Relaxed structures: Au2CuSn

In Au2CuSn, every Cu atom was replaced by Co or Ag. Each began in the structure of Au2CuSn, and the atoms and the lattice relaxed within its symmetry.

Au2AgSn (P-6m2), held on the lattice of Au2CuSn, relaxed in PBEsol (GPAW):
{"group": "P-6m2", "cell": {"a": 3.791, "c": 6.243}, "sites": [["Ag", "1a", 0, 0, 0], ["Au", "2i", "2/3", "1/3", 0.2455], ["Sn", "1d", "1/3", "2/3", 0.5]]}
